Relaxed structures: Sn6SiC5

Hydrostatic pressure was applied to Sn6SiC5. The atoms and the lattice relaxed at each pressure.

Sn6SiC5 (Cm), at 2 GPa, relaxed in r2SCAN:
{"group": "Cm", "cell": {"a": 13.798, "b": 3.182, "c": 10.813, "beta": 120.25}, "sites": [["C", "2a", 0.1569, 0.5, 0.8599], ["C", "2a", 0.1579, 0, 0.9406], ["C", "2a", 0.2281, 0, 0.622], ["C", "2a", 0.2808, 0, 0.5409], ["C", "2a", 0.3401, 0.5, 0.294], ["Si", "2a", 0.0097, 0, 0.9202], ["Sn", "2a", 0.0099, 0.5, 0.1219], ["Sn", "2a", 0.0211, 0, 0.4672], ["Sn", "2a", 0.2278, 0.5, 0.3763], ["Sn", "2a", 0.2769, 0.5, 0.7836], ["Sn", "2a", 0.3137, 0, 0.1513], ["Sn", "2a", 0.477, 0, 0.6721]]}

Sn6SiC5 (Cm), at 2 GPa, relaxed in PBEsol:
{"group": "Cm", "cell": {"a": 13.7, "b": 3.132, "c": 10.809, "beta": 120.24}, "sites": [["C", "2a", 0.1568, 0.5, 0.8617], ["C", "2a", 0.1572, 0, 0.9382], ["C", "2a", 0.2278, 0, 0.6232], ["C", "2a", 0.282, 0, 0.5434], ["C", "2a", 0.3407, 0.5, 0.2964], ["Si", "2a", 0.0083, 0, 0.9182], ["Sn", "2a", 0.0092, 0.5, 0.1226], ["Sn", "2a", 0.0244, 0, 0.463], ["Sn", "2a", 0.227, 0.5, 0.3769], ["Sn", "2a", 0.2778, 0.5, 0.7864], ["Sn", "2a", 0.312, 0, 0.151], ["Sn", "2a", 0.4768, 0, 0.6689]]}

Sn6SiC5 (Cm), at 4 GPa, relaxed in r2SCAN:
{"group": "Cm", "cell": {"a": 13.654, "b": 3.151, "c": 10.779, "beta": 120.23}, "sites": [["C", "2a", 0.1593, 0, 0.7047], ["C", "2a", 0.2188, 0.5, 0.4587], ["C", "2a", 0.2733, 0.5, 0.3784], ["C", "2a", 0.3422, 0.5, 0.0596], ["C", "2a", 0.3424, 0, 0.1392], ["Si", "2a", 0.4917, 0.5, 0.0813], ["Sn", "2a", 0.0233, 0.5, 0.3287], ["Sn", "2a", 0.1861, 0.5, 0.8484], ["Sn", "2a", 0.2225, 0, 0.2158], ["Sn", "2a", 0.2733, 0, 0.6239], ["Sn", "2a", 0.4769, 0.5, 0.5326], ["Sn", "2a", 0.4902, 0, 0.8786]]}

Sn6SiC5 (Cm), at 4 GPa, relaxed in PBEsol:
{"group": "Cm", "cell": {"a": 13.583, "b": 3.106, "c": 10.761, "beta": 120.2}, "sites": [["C", "2a", 0.1569, 0, 0.938], ["C", "2a", 0.157, 0.5, 0.8623], ["C", "2a", 0.227, 0, 0.6234], ["C", "2a", 0.2825, 0, 0.5439], ["C", "2a", 0.3414, 0.5, 0.2975], ["Si", "2a", 0.007, 0, 0.917], ["Sn", "2a", 0.0092, 0.5, 0.1226], ["Sn", "2a", 0.0259, 0, 0.4626], ["Sn", "2a", 0.2262, 0.5, 0.3767], ["Sn", "2a", 0.2782, 0.5, 0.7872], ["Sn", "2a", 0.312, 0, 0.151], ["Sn", "2a", 0.4767, 0, 0.6679]]}

Sn6SiC5 (Cm), at 6 GPa, relaxed in r2SCAN:
{"group": "Cm", "cell": {"a": 13.549, "b": 3.125, "c": 10.737, "beta": 120.2}, "sites": [["C", "2a", 0.1576, 0, 0.9402], ["C", "2a", 0.1579, 0.5, 0.8614], ["C", "2a", 0.226, 0, 0.6216], ["C", "2a", 0.2816, 0, 0.5417], ["C", "2a", 0.3412, 0.5, 0.2962], ["Si", "2a", 0.0073, 0, 0.9177], ["Sn", "2a", 0.0098, 0.5, 0.1213], ["Sn", "2a", 0.0243, 0, 0.4669], ["Sn", "2a", 0.2259, 0.5, 0.3758], ["Sn", "2a", 0.2781, 0.5, 0.785], ["Sn", "2a", 0.3138, 0, 0.1516], ["Sn", "2a", 0.4766, 0, 0.6706]]}

Sn6SiC5 (Cm), at 6 GPa, relaxed in PBEsol:
{"group": "Cm", "cell": {"a": 13.492, "b": 3.081, "c": 10.713, "beta": 120.16}, "sites": [["C", "2a", 0.1567, 0, 0.938], ["C", "2a", 0.1571, 0.5, 0.8628], ["C", "2a", 0.2263, 0, 0.6234], ["C", "2a", 0.2829, 0, 0.5443], ["C", "2a", 0.3419, 0.5, 0.2984], ["Si", "2a", 0.0062, 0, 0.9161], ["Sn", "2a", 0.0092, 0.5, 0.1227], ["Sn", "2a", 0.0269, 0, 0.4621], ["Sn", "2a", 0.2255, 0.5, 0.3763], ["Sn", "2a", 0.2787, 0.5, 0.7881], ["Sn", "2a", 0.3119, 0, 0.1509], ["Sn", "2a", 0.4766, 0, 0.6672]]}
